Computed properties of ZrNiSn (Cmcm)

ZrNiSn was built from ZrNiBi (Cmcm) by replacing Bi by Sn.

Method
Structure relaxed by r2SCAN+D3(BJ) in the program VASP. Relaxed separately: rev-vdW-DF2 (VASP) and SCAN+rVV10 (VASP).

Computing times, on virtual CPUs of a shared Intel Xeon server
Method | k-points | One run
r2SCAN+D3(BJ) (VASP) | 10×9×10 | not given
rev-vdW-DF2 (VASP) | 10×9×10 | not given
SCAN+rVV10 (VASP) | 10×9×10 | not given
PBEsol+DMFT (w2dynamics) | 10×8×10 | 8.4 min on 8 CPUs
One run is the wall time to compute the 6-atom cell from scratch, at fixed geometry with those k-points, plus any analysis of its bands, orbitals and charges, which differs between methods. DMFT's k-points and times are for primitive cells, which can have fewer atoms, and one run covers its bands and all the iterations of its loop.

The cell's proportions changed by 37% as it relaxed. The properties listed below are for a state with no moment on Ni. SCAN+rVV10 is the meta-GGA SCAN with nonlocal correlation for dispersion forces. The density of states is a broadened average over interpolated bands, and can be 20% or more from the value at the Fermi level itself.

Properties
Property | Method and value
Formation energy (eV/atom) | r2SCAN+D3(BJ) gives −0.427, rev-vdW-DF2 gives −0.435, SCAN+rVV10 gives −0.490
Volume per atom (Å³) | r2SCAN+D3(BJ) gives 18.50, rev-vdW-DF2 gives 18.78, SCAN+rVV10 gives 18.50
Density of states at E_F (states/eV per atom) | r2SCAN+D3(BJ) gives 0.72, rev-vdW-DF2 gives 0.79, SCAN+rVV10 gives 0.70

It has no band gap in r2SCAN+D3(BJ), and the states at the Fermi level are mainly Zr d and Ni d. Dynamical mean-field theory (PBEsol+DMFT in w2dynamics; U = 8.5 eV and J = 0.93 eV on Ni d) describes the paramagnet at 600 K. Such results depend on U and J. The paramagnet is a Fermi liquid. It has a mass enhancement of 1.1 and no large unscreened d moment.

Experiment
A sample of this composition has been made, with a cell that fits F-43m (Fu et al., 2019).

Structure
data_ZrNiSn
_symmetry_space_group_name_H-M 'Cmcm'
_symmetry_Int_Tables_number 63
_cell_length_a 3.55
_cell_length_b 15.458
_cell_length_c 4.045
_cell_angle_alpha 90
_cell_angle_beta 90
_cell_angle_gamma 90
loop_
_atom_site_label
_atom_site_fract_x
_atom_site_fract_y
_atom_site_fract_z
Ni1 0 0.5434 0.25
Zr1 0 0.0861 0.75
Sn1 0 0.7052 0.25